Relaxed structures: LaP5

The amount of Ba in LaP5 was varied, by putting it in place of one La atom in cells of 36 and 24 atoms. In each cell the atoms and the lattice relaxed.

LaP5 (P21/m), relaxed in SG4 (VASP) (doubtful: this method may have relaxed the cell to another structure than the given one):
{"group": "P2_1/m", "cell": {"a": 4.586, "b": 9.558, "c": 5.617, "beta": 109.6}, "sites": [["La", "2e", 0.104, 0.25, 0.9131], ["P", "2e", 0.2618, 0.25, 0.4505], ["P", "4f", 0.2915, 0.557, 0.8816], ["P", "4f", 0.3734, 0.5939, 0.5235]]}

Ba substituting for La in LaP5 (P21/m), 16.7% Ba, relaxed in PBEsol (GPAW) (doubtful: this method may have relaxed the cell to another structure than the given one):
36
Lattice="7.0458 0 -4.6663 2.9007 0 8.8301 0 -9.6411 0" pbc="T T T"
P 6.015 -9.148 -3.378
P 6.015 -5.314 -3.378
P 3.254 -3.919 -1.799
P 3.254 -0.902 -1.799
P 6.666 -4.169 -1.606
P 6.666 -0.651 -1.606
P 3.385 -7.231 -1.495
Ba 6.285 -7.231 -0.615
La 0.68 -7.231 -0.451
La 4.986 -2.41 0.282
P 7.805 -2.41 0.983
P 4.541 -9.165 1.216
P 4.541 -5.296 1.216
P 2.185 -2.41 1.163
P 8.16 -8.774 1.476
P 8.16 -5.687 1.476
P 2.434 -8.739 1.662
P 2.434 -5.723 1.662
P 7.467 -3.907 2.592
P 7.467 -0.913 2.592
P 1.783 -3.908 2.755
P 1.783 -0.913 2.755
P 7.812 -7.231 3.038
P 5.318 -4.274 3.012
P 5.318 -0.546 3.012
P 2.208 -7.231 3.257
La 4.987 -7.231 3.977
La 9.296 -2.41 4.587
La 3.592 -2.41 4.774
P 6.423 -2.41 5.427
P 3.243 -9.136 5.721
P 3.243 -5.325 5.721
P 6.778 -8.78 5.843
P 6.778 -5.682 5.843
P 4.037 -4.297 7.517
P 4.037 -0.524 7.517

Ba substituting for La in LaP5 (P21/m), 16.7% Ba, relaxed in SG4 (VASP) (doubtful: this method may have relaxed the cell to another structure than the given one):
36
Lattice="7.0358 0 -4.6229 2.8455 0 8.671 0 -9.5761 0" pbc="T T T"
La 6.409 -2.394 -4.195
P 5.995 -9.076 -3.354
P 5.995 -5.288 -3.354
P 3.261 -3.89 -1.782
P 3.261 -0.898 -1.782
P 6.648 -4.138 -1.597
P 6.648 -0.65 -1.597
P 3.361 -7.182 -1.465
Ba 6.236 -7.182 -0.648
La 4.984 -2.394 0.282
P 7.791 -2.394 0.906
P 2.19 -2.394 1.13
P 4.5 -9.082 1.175
P 4.5 -5.282 1.175
P 8.113 -8.714 1.398
P 8.113 -5.65 1.398
P 2.398 -8.677 1.627
P 2.398 -5.687 1.627
P 7.428 -3.879 2.509
P 7.428 -0.909 2.509
P 1.766 -3.878 2.715
P 1.766 -0.91 2.715
P 5.289 -4.23 2.937
P 5.289 -0.558 2.937
P 7.738 -7.182 2.951
P 2.144 -7.182 3.218
La 4.918 -7.182 3.849
La 3.581 -2.394 4.708
P 6.402 -2.394 5.289
P 3.199 -9.059 5.603
P 3.199 -5.305 5.603
P 6.712 -8.712 5.712
P 6.712 -5.652 5.712
P 3.995 -4.255 7.375
P 3.995 -0.533 7.375
La 3.502 -7.182 8.204

Ba substituting for La in LaP5 (P21/m), 16.7% Ba, relaxed in r2SCAN (VASP):
36
Lattice="6.8726 0 -4.8991 3.1105 0 9.695 0 -9.706 0" pbc="T T T"
P 5.91 -9.269 -3.456
P 5.91 -5.29 -3.456
P 3.086 -3.969 -1.9
P 3.086 -0.884 -1.9
P 6.574 -4.278 -1.651
P 6.574 -0.575 -1.651
P 3.4 -7.28 -1.645
Ba 6.325 -7.28 -0.378
La 0.783 -7.28 -0.25
La 4.878 -2.427 0.156
P 4.641 -9.385 1.449
P 4.641 -5.174 1.449
P 2.123 -2.427 1.368
P 7.63 -2.427 1.485
P 2.593 -8.833 1.832
P 2.593 -5.726 1.832
P 8.166 -8.851 1.902
P 8.166 -5.708 1.902
P 1.817 -3.961 2.92
P 1.817 -0.892 2.92
P 7.415 -3.974 3.042
P 7.415 -0.879 3.042
P 2.456 -7.28 3.374
P 7.957 -7.28 3.441
P 5.321 -4.462 3.414
P 5.321 -0.391 3.414
La 5.134 -7.28 4.766
La 3.539 -2.427 5.022
La 9.248 -2.427 5.119
P 6.341 -2.427 6.227
P 3.361 -9.343 6.378
P 3.361 -5.216 6.378
P 6.918 -8.875 6.608
P 6.918 -5.684 6.608
P 4.138 -4.438 8.283
P 4.138 -0.415 8.283

Ba substituting for La in LaP5 (P21/m), 25% Ba, relaxed in PBEsol (GPAW) (doubtful: this method may have relaxed the cell to another structure than the given one):
24
Lattice="-4.287 0 -4.3595 -7.0607 0 4.7024 0 9.6535 0" pbc="T T T"
P -5.286 0.482 -3.009
P -5.286 4.345 -3.009
P -2.495 5.755 -1.562
P -2.495 8.726 -1.562
P -8.104 5.729 -1.465
P -8.104 8.752 -1.465
P -4.664 5.504 -1.254
P -4.664 8.976 -1.254
P -7.945 2.413 -1.216
P -2.083 2.413 -1.061
Ba -5.078 2.413 -0.246
La -10.62 2.413 -0.083
La -0.656 7.24 0.408
La -6.368 7.24 0.633
P -3.53 7.24 1.293
P -9.168 7.24 1.537
P -6.803 0.458 1.591
P -6.803 4.369 1.591
P -3.157 0.832 1.686
P -3.157 3.995 1.686
P -8.902 0.893 2.054
P -8.902 3.934 2.054
P -5.948 5.352 3.383
P -5.948 9.128 3.383

Ba substituting for La in LaP5 (P21/m), 25% Ba, relaxed in SG4 (VASP) (doubtful: this method may have relaxed the cell to another structure than the given one):
24
Lattice="-4.2421 0 -4.2657 -7.0495 0 4.6629 0 9.5906 0" pbc="T T T"
P -5.234 0.493 -2.936
P -5.234 4.303 -2.936
P -2.476 5.718 -1.5
P -2.476 8.668 -1.5
P -8.035 5.694 -1.409
P -8.035 8.692 -1.409
P -7.927 2.398 -1.182
P -4.636 5.477 -1.194
P -4.636 8.909 -1.194
P -2.107 2.398 -0.997
Ba -5.085 2.398 -0.227
La -10.589 2.398 -0.057
La -0.625 7.193 0.41
La -6.317 7.193 0.695
P -3.486 7.193 1.258
P -6.8 0.474 1.603
P -3.146 0.824 1.646
P -3.146 3.971 1.646
P -6.8 4.321 1.603
P -9.101 7.193 1.572
P -8.891 0.891 2.08
P -8.891 3.904 2.08
P -5.913 5.327 3.358
P -5.913 9.059 3.358

Ba substituting for La in LaP5 (P21/m), 25% Ba, relaxed in r2SCAN (VASP):
24
Lattice="-4.3724 0 -4.7922 -6.9331 0 4.9052 0 9.7108 0" pbc="T T T"
P -5.365 0.437 -3.299
P -5.365 4.418 -3.299
P -8.208 5.727 -1.756
P -2.537 5.77 -1.831
P -8.208 8.839 -1.756
P -2.537 8.796 -1.831
P -7.862 2.428 -1.477
P -4.675 5.465 -1.526
P -4.675 9.101 -1.526
P -1.948 2.428 -1.383
Ba -4.974 2.428 -0.303
La -10.489 2.428 -0.096
La -6.428 7.283 0.285
La -0.741 7.283 0.356
P -9.189 7.283 1.497
P -3.634 7.283 1.486
P -6.664 0.34 1.575
P -6.664 4.516 1.575
P -3.116 0.843 1.849
P -3.116 4.012 1.849
P -8.717 0.864 1.99
P -8.717 3.992 1.99
P -5.919 5.284 3.493
P -5.919 9.282 3.493
